As2TeSeBr2 (P1)

As2TeSeBr2 was modelled from AsSBr (P21/m) by replacing 50% of the S by Se in an ordered pattern, then replacing S by Te, then rearranging the Te and Br atoms into a pattern of space group P1.

How was it computed?
rVV10: plane-wave DFT (our DFT code), gave the structure
HSE06+D3(BJ): hybrid DFT (VASP), at the rVV10 geometry

Computing times, on virtual CPUs of a shared AMD EPYC server
Method | k-points | One run
rVV10 (our DFT code) | 5×5×5 | 2.5 min on 2 CPUs
r2SCAN+D3(BJ) (GPAW) | 5×5×5 | not given
r2SCANh (VASP) | 3×3×3 | not given
HSE06+D3(BJ) (VASP) | 3×3×3 | not given
One run is the wall time to compute the 12-atom cell from scratch, at fixed geometry with those k-points, plus any analysis of its bands, orbitals and charges, which differs between methods.

Spin-orbit coupling is left out of the properties listed below, though the crystal holds Te. The formation energy's elemental references include the Br2 molecule. The geometry comes from the rVV10 functional, which tends to make lattice constants too large, by up to about 3%.

Where are the atoms?
The crystal is triclinic (P1). Its primitive cell in extended XYZ format, in Å:
12
Lattice="0.1079 -4.0414 -6.3526 -0.1237 -3.9498 6.296 -6.8841 3.9812 -0.0598" pbc="T T T"
Se -0.617 -4.952 1.655
Se -0.504 -0.894 1.479
Br -6.169 -3.026 -1.622
Br -6.295 0.938 -1.518
Br -2.807 -4.999 -1.503
Br -4.058 -2.878 1.444
As -5.357 -1.049 -3.542
As -5.306 -0.91 2.963
As -1.648 -2.989 -3.298
As -1.807 -3.249 3.332
Te -2.763 -1.064 -1.425
Te -4.068 1.012 1.337

What does the calculation predict?
Property | rVV10 | HSE06+D3(BJ)
Band gap (eV) | 0.47 | 0.96
Formation energy (eV/atom) | −0.309 | n/a
Volume per atom (Å³) | 29.03 | n/a
Harmonic-mean electron mass (m_e) | 0.338 | n/a

In rVV10 the gap is nearly direct in this ordered cell; the valence edge is mainly Te p and Se p. Local-orbital LDA in the program CP2K disagrees on the volume per atom, giving 26.44 Å³. MN12-L in the program VASP has no result, as it failed a test of convergence.

What is known of its stability?
In rVV10 another ordering, of space group Pm, lies 78 meV/atom lower.